Relaxed structures: Ta2Co

In Ta2Co, every Ta atom was replaced by Mo or Sn. Each began in the structure of Ta2Co, and the atoms and the lattice relaxed within its symmetry.

Mo2Co (I4/mcm), held on the lattice of Ta2Co, relaxed in PBEsol (VASP):
{"group": "I4/mcm", "cell": {"a": 6.058, "c": 4.92}, "sites": [["Co", "4a", 0, 0, 0.25], ["Mo", "8h", 0.1567, 0.3433, 0]]}
